Relaxed structures: VIr3

Superlattices of VIr3 and VRu3 were built with (111) interfaces. Each has n planes of Ir and then n of Ru, and n was varied. Each stands free: its atoms and lattice relaxed, so the two kinds of layer share one in-plane lattice. The two pure crystals are given unstrained, in the same structure.

VIr3 (Pm-3m), relaxed in r2SCAN (our DFT code):
{"group": "Pm-3m", "cell": {"a": 3.809}, "sites": [["Ir", "3c", 0, 0.5, 0.5], ["V", "1a", 0, 0, 0]]}

VIr3 (Pm-3m), relaxed in HSE06 (our DFT code):
{"group": "Pm-3m", "cell": {"a": 3.79}, "sites": [["Ir", "3c", 0, 0.5, 0.5], ["V", "1a", 0, 0, 0]]}

V2Ru3Ir3 (R-3m), 1 + 1 superlattice, relaxed in PBEsol (our DFT code):
{"group": "R-3m", "cell": {"a": 5.335, "c": 13.095}, "sites": [["Ir", "9d", 0, 0.5, 0.5], ["Ru", "9e", 0, 0.5, 0], ["V", "3a", 0, 0, 0], ["V", "3b", 0, 0, 0.5]]}

V2Ru3Ir3 (R-3m), 1 + 1 superlattice, relaxed in SOGGA (VASP):
{"group": "R-3m", "cell": {"a": 5.321, "c": 13.063}, "sites": [["Ir", "9d", 0, 0.5, 0.5], ["Ru", "9e", 0, 0.5, 0], ["V", "3a", 0, 0, 0], ["V", "3b", 0, 0, 0.5]]}

V2Ru3Ir3 (R-3m), 1 + 1 superlattice, relaxed in HSE06 (our DFT code):
{"group": "R-3m", "cell": {"a": 5.326, "c": 13.084}, "sites": [["Ir", "9d", 0, 0.5, 0.5], ["Ru", "9e", 0, 0.5, 0], ["V", "3a", 0, 0, 0], ["V", "3b", 0, 0, 0.5]]}

V2Ru3Ir3 (R-3m), 2 + 2 superlattice, relaxed in r2SCAN (our DFT code):
{"group": "R-3m", "cell": {"a": 5.36, "c": 26.302}, "sites": [["Ir", "18h", 0.0006, 0.5003, 0.3755], ["Ru", "18h", 0.0018, 0.5009, 0.1254], ["V", "6c", 0, 0, 0.1258], ["V", "6c", 0, 0, 0.3762]]}

V2Ru3Ir3 (R-3m), 2 + 2 superlattice, relaxed in PBEsol (our DFT code):
{"group": "R-3m", "cell": {"a": 5.337, "c": 26.182}, "sites": [["Ir", "18h", 0.0005, 0.5002, 0.3755], ["Ru", "18h", 0.0014, 0.5007, 0.1255], ["V", "6c", 0, 0, 0.1259], ["V", "6c", 0, 0, 0.3762]]}

V2Ru3Ir3 (R-3m), 2 + 2 superlattice, relaxed in SOGGA (VASP):
{"group": "R-3m", "cell": {"a": 5.324, "c": 26.116}, "sites": [["Ir", "18h", 0.0005, 0.5002, 0.3755], ["Ru", "18h", 0.0014, 0.5007, 0.1255], ["V", "6c", 0, 0, 0.1259], ["V", "6c", 0, 0, 0.3761]]}

V2Ru3Ir3 (R-3m), 2 + 2 superlattice, relaxed in HSE06 (our DFT code):
{"group": "R-3m", "cell": {"a": 5.329, "c": 26.154}, "sites": [["Ir", "18h", 0.0008, 0.5004, 0.3754], ["Ru", "18h", 0.003, 0.5015, 0.1255], ["V", "6c", 0, 0, 0.1261], ["V", "6c", 0, 0, 0.3763]]}

VRu3 (Pm-3m), relaxed in SOGGA (VASP):
{"group": "Pm-3m", "cell": {"a": 3.748}, "sites": [["Ru", "3c", 0, 0.5, 0.5], ["V", "1a", 0, 0, 0]]}

VRu3 (Pm-3m), relaxed in HSE06 (our DFT code):
{"group": "Pm-3m", "cell": {"a": 3.75}, "sites": [["Ru", "3c", 0, 0.5, 0.5], ["V", "1a", 0, 0, 0]]}
